Relaxed structures: SnSe2

Sheets with different numbers of (0001) layers were taken from layered SnSe2, stacked as in the bulk. Each sheet stands free in vacuum, and its atoms and in-plane lattice relaxed.

A sheet of SnSe2 (P-3m1), 1 layer, relaxed in PBE+D3(BJ) (VASP):
3
Lattice="3.8253 0 0 -1.9126 3.3128 0 0 0 16.1889" pbc="T T F"
Se 1.913 1.104 6.493
Sn 0 0 8.094
Se 0 2.209 9.696

A sheet of SnSe2 (P-3m1), 3 layers, relaxed in PBE+D3(BJ) (VASP):
9
Lattice="3.8351 0 0 -1.9175 3.3213 0 0 0 28.2055" pbc="T T F"
Se 1.918 1.107 6.48
Sn 0 0 8.078
Se 0 2.214 9.677
Se 1.918 1.107 12.506
Sn 0 0 14.103
Se 0 2.214 15.7
Se 1.918 1.107 18.529
Sn 0 0 20.128
Se 0 2.214 21.725
